Relaxed structures: MnAgZn

Films of MnAgZn with (100) faces were cut to different thicknesses. Each has the bulk's composition, and bare surfaces. Indices refer to the conventional cell of the ordered crystal (P4/nmm). The in-plane lattice was held at the bulk's, and all atoms relaxed.

The (100) surface of MnAgZn (P4/nmm), 4.2 Å film, spin-polarized, relaxed in PBEsol (doubtful: the cell's symmetry or starting geometry may have kept it from a lower structure):
9
Lattice="2.7787 0 0 0 10.4445 0 0 0 15.7788" pbc="T T F"
Zn 1.389 8.099 6.27
Ag 1.389 4.326 6.462
Mn 1.389 0.586 6.965
Zn 0 2.55 7.889
Ag 0 6.373 7.889
Mn 0 9.316 7.889
Mn 1.389 0.586 8.814
Ag 1.389 4.326 9.317
Zn 1.389 8.099 9.508

The (100) surface of MnAgZn (P4/nmm), 6.9 Å film, spin-polarized, relaxed in PBEsol (doubtful):
15
Lattice="2.7787 0 0 0 10.4445 0 0 0 18.5576" pbc="T T F"
Ag 1.389 3.981 6.463
Zn 1.389 8.307 6.478
Mn 1.389 0.635 6.671
Ag 0 6.275 7.485
Zn 0 2.37 7.999
Mn 0 9.737 7.978
Mn 1.389 0.57 9.279
Ag 1.389 4.494 9.279
Zn 1.389 7.922 9.279
Zn 0 2.37 10.559
Mn 0 9.737 10.579
Ag 0 6.275 11.073
Mn 1.389 0.635 11.886
Ag 1.389 3.981 12.095
Zn 1.389 8.307 12.079
